Trigonal Pb2BeS2Se from first principles

This crystal was derived from Pb2HgS2Se (P3m1; itself made from PbS by substitution) by replacing Hg by Be.

We optimised the atoms and lattice with plane-wave PBEsol in GPAW, keeping the symmetry. We then ran the hybrid HSEsol (VASP) and r2SCAN (VASP) on the result.

Computing times, on virtual CPUs of a shared server
Method | k-points | One run
PBEsol (GPAW) | 7×7×3 | 44 s on 2 CPUs
r2SCAN (VASP) | 7×7×3 | not given
HSEsol (VASP) | 4×4×1 | not given
One run is the wall time to compute the 6-atom cell from scratch, at fixed geometry with those k-points, plus any analysis of its bands, orbitals and charges, which differs between methods.

A machine-learned potential finds that this structure, once disturbed, distorts and gains at least 137 meV per atom. Spin-orbit coupling is left out of the properties listed below, though the crystal holds Pb. The formation energy's elemental references include the S8 molecule.

The crystal is trigonal (P3m1). Its primitive cell in POSCAR format:
Pb2BeS2Se
1.0
3.8278 0 0
-1.9139 3.315 0
0 0 10.8471
S Se Be Pb
2 1 1 2
Direct
0 0 0.515
0.6667 0.3333 0.1528
0.3333 0.6667 0.9057
0 0 0.9662
0.6667 0.3333 0.6606
0.3333 0.6667 0.2997

Be has 3 Se at 2.31 Å.

Property | Method and value
Band gap (eV) | PBEsol gives 0.00, HSEsol gives 0.22, r2SCAN gives 0.14
Formation energy (eV/atom) | PBEsol gives −0.410
Volume per atom (Å³) | PBEsol gives 22.94

It has no band gap in PBEsol. PBE+U in the program VASP has no result, as it relaxes the crystal to another structure. The machine-learned potential PET-MAD-S 1.6 has no result, as it relaxes the crystal to another structure.